Computed properties of InPbIO6 (P312)

InPbIO6 was modelled from GaPbIO6 (P312) by replacing Ga by In.

The geometry is from r2SCAN (VASP, 520 eV cutoff) under symmetry constraints. Single-point runs followed with G0W0@HSE06 (VASP). Values from PBEsol (VASP) follow a separate relaxation.

Computing times, on virtual CPUs of a shared Intel Xeon server
Method | k-points | One run
r2SCAN (VASP) | 5×5×5 | 2.4 min on 1 CPU
PBEsol (VASP) | 5×5×5 | 55 s on 1 CPU
r2SCAN+rVV10 (VASP) | 5×5×5 | 3 min on 1 CPU
TASK (VASP) | 5×5×5 | 9.5 min on 1 CPU
B3LYP (VASP) | 3×3×3 | 1.8 min on 16 CPUs
HSE06 (VASP) | 3×3×3 | 2.2 min on 16 CPUs
G0W0@HSE06 (VASP) | 3×3×2 | 10 min on 16 CPUs
QSGW (VASP) | 2×2×2 | 24 min on 8 CPUs
G0W0+BSE (VASP) | 7×7×6 | 21 min on 16 CPUs
One run is the wall time to compute the 9-atom cell from scratch, at fixed geometry with those k-points, plus any analysis of its bands, orbitals and charges, which differs between methods. Semilocal runs correct the energies, forces and stresses of B3LYP (VASP) and HSE06 (VASP) for a coarse k-mesh, and a single run's time leaves them out. The time of a method with +BSE in its name includes its semilocal bands and screening, but not the run whose gap it borrows.

The G0W0@HSE06 k-mesh misses a band edge, which was reached by a step of 0.18 eV along the r2SCAN bands. Spin-orbit coupling is left out of the properties listed below, though the crystal holds I and Pb. The formation energy's elemental references include the I2 molecule.

The crystal is trigonal (P312). Its primitive cell in extended XYZ format, in Å:
9
Lattice="5.4348 0 0 -2.7174 4.7067 0 0 0 5.2593" pbc="T T T"
O 2.029 0.179 3.712
O 4.266 1.668 3.712
O 1.858 2.86 3.712
O 3.577 2.86 1.547
O 3.406 0.179 1.547
O 1.169 1.668 1.547
In 0 3.138 2.63
I 2.717 1.569 2.63
Pb 0 0 0

At 0 K, PBEsol finds no imaginary vibration at the zone centre.

Property | Method and value
Band gap (eV) | r2SCAN gives 2.25, G0W0@HSE06 gives 4.21, PBEsol gives 1.57
Formation energy (eV/atom) | r2SCAN gives −1.094, PBEsol gives −1.030
Volume per atom (Å³) | r2SCAN gives 14.95, PBEsol gives 14.87
Mean static permittivity | PBEsol gives 17.2
Bulk modulus (GPa) | r2SCAN gives 95, PBEsol gives 92
Harmonic-mean electron mass (m_e) | r2SCAN gives 0.497, PBEsol gives 0.491

In r2SCAN the gap is indirect; the valence edge is mainly O p and Pb s. QSGW tends to overestimate gaps. The self-consistent QSGW in the program VASP gives a band gap of 4.53 eV. Excitons were added by the Bethe-Salpeter equation (G0W0+BSE, in VASP), on r2SCAN bands moved rigidly to the gap of G0W0@HSE06. In tests, such excitons' binding energies lay 10 to 90% above those of published calculations. The ions are held still. In a polar crystal their screening weakens the real binding, at times severalfold if it is well under 1 eV. The equation's k-mesh and limited bands can put its refractive index 5% off, or 10% near the absorption edge. Too narrow a borrowed gap puts the excitons too low by as much, and an index too high. In G0W0+BSE, the lowest direct exciton's binding energy is 0.57 eV, the lowest bright exciton's energy is 3.99 eV and the mean refractive index at 589 nm is 2.05. The binding energy counts from the smallest direct gap, and that exciton is bright.